Relaxed structures: CdZnSSe

Films of CdZnSSe with (010) faces were cut to different thicknesses. Each has the bulk's composition, and bare surfaces. Indices refer to the conventional cell of the ordered crystal (Pmc21). The in-plane lattice was held at the bulk's, and all atoms relaxed.

CdZnSSe (Pmc21), relaxed in r2SCAN (VASP):
{"group": "Pmc2_1", "cell": {"a": 4.021, "b": 7.091, "c": 6.716}, "sites": [["Cd", "2b", 0.5, 0.163, 0.4869], ["S", "2b", 0.5, 0.1785, 0.1078], ["Se", "2a", 0, 0.3498, 0.644], ["Zn", "2a", 0, 0.3298, 0.0095]]}

The (010) surface of CdZnSSe (Pmc21), 7.0 Å film, relaxed in r2SCAN (VASP):
8
Lattice="6.7159 0 0 0 4.0208 0 0 0 17.7374" pbc="T T F"
S 0.728 2.01 6.35
Cd 3.018 2.01 7.143
Zn 0.191 0 7.415
Se 4.446 0 7.927
Se 1.088 0 9.81
Zn 3.549 0 10.323
Cd 6.376 2.01 10.594
S 4.086 2.01 11.387

The (010) surface of CdZnSSe (Pmc21), 7.0 Å film, relaxed in PBEsol (VASP):
8
Lattice="6.6668 0 0 0 3.9926 0 0 0 17.7374" pbc="T T F"
S 0.726 1.996 6.336
Cd 2.985 1.996 7.175
Zn 0.195 0 7.409
Se 4.416 0 7.949
Se 1.082 0 9.788
Zn 3.529 0 10.329
Cd 6.318 1.996 10.562
S 4.059 1.996 11.402

The (010) surface of CdZnSSe (Pmc21), 14.1 Å film, relaxed in r2SCAN (VASP):
16
Lattice="6.7159 0 0 0 4.0208 0 0 0 24.7805" pbc="T T F"
S 0.645 2.01 6.348
Cd 2.948 2.01 7.069
Zn 0.14 0 7.437
Se 4.386 0 7.826
Se 1.025 0 9.811
Zn 3.476 0 10.129
S 4.15 2.01 11.183
Cd 6.712 2.01 11.159
S 0.792 2.01 13.598
Cd 3.354 2.01 13.622
Zn 0.118 0 14.652
Se 4.383 0 14.969
Se 1.028 0 16.954
Zn 3.498 0 17.344
Cd 6.306 2.01 17.712
S 4.003 2.01 18.432

The (010) surface of CdZnSSe (Pmc21), 14.1 Å film, relaxed in PBEsol (VASP):
16
Lattice="6.6668 0 0 0 3.9926 0 0 0 24.7805" pbc="T T F"
S 0.646 1.996 6.373
Cd 2.927 1.996 7.119
Zn 0.161 0 7.474
Se 4.364 0 7.863
Se 1.007 0 9.833
Zn 3.442 0 10.148
S 4.114 1.996 11.197
Cd 6.65 1.996 11.171
S 0.78 1.996 13.584
Cd 3.317 1.996 13.609
Zn 0.109 0 14.632
Se 4.341 0 14.947
Se 1.03 0 16.917
Zn 3.495 0 17.306
Cd 6.26 1.996 17.662
S 3.979 1.996 18.407

The (010) surface of CdZnSSe (Pmc21), 21.1 Å film, relaxed in r2SCAN (VASP):
24
Lattice="6.7159 0 0 0 4.0208 0 0 0 31.8236" pbc="T T F"
S 0.625 2.01 6.336
Cd 2.932 2.01 7.042
Zn 0.126 0 7.426
Se 4.366 0 7.801
Se 0.994 0 9.803
Zn 3.44 0 10.099
S 4.127 2.01 11.141
Cd 6.688 2.01 11.159
S 0.765 2.01 13.596
Cd 3.311 2.01 13.561
Zn 0.114 0 14.674
Se 4.377 0 14.874
Se 1.019 0 16.95
Zn 3.472 0 17.149
S 4.123 2.01 18.227
Cd 6.669 2.01 18.263
S 0.769 2.01 20.683
Cd 3.33 2.01 20.665
Zn 0.082 0 21.725
Se 4.351 0 22.021
Se 1.008 0 24.022
Zn 3.484 0 24.398
Cd 6.29 2.01 24.781
S 3.983 2.01 25.488

The (010) surface of CdZnSSe (Pmc21), 21.1 Å film, relaxed in PBEsol (VASP):
24
Lattice="6.6668 0 0 0 3.9926 0 0 0 31.8236" pbc="T T F"
S 0.621 1.996 6.374
Cd 2.906 1.996 7.103
Zn 0.14 0 7.477
Se 4.341 0 7.845
Se 0.989 0 9.837
Zn 3.427 0 10.13
S 4.103 1.996 11.172
Cd 6.642 1.996 11.185
S 0.756 1.996 13.602
Cd 3.282 1.996 13.569
Zn 0.099 0 14.669
Se 4.329 0 14.883
Se 0.995 0 16.94
Zn 3.432 0 17.155
S 4.089 1.996 18.222
Cd 6.615 1.996 18.255
Cd 3.308 1.996 20.639
S 0.769 1.996 20.651
Zn 0.094 0 21.693
Se 4.322 0 21.987
Se 1.008 0 23.978
Zn 3.473 0 24.346
Cd 6.239 1.996 24.72
S 3.954 1.996 25.45
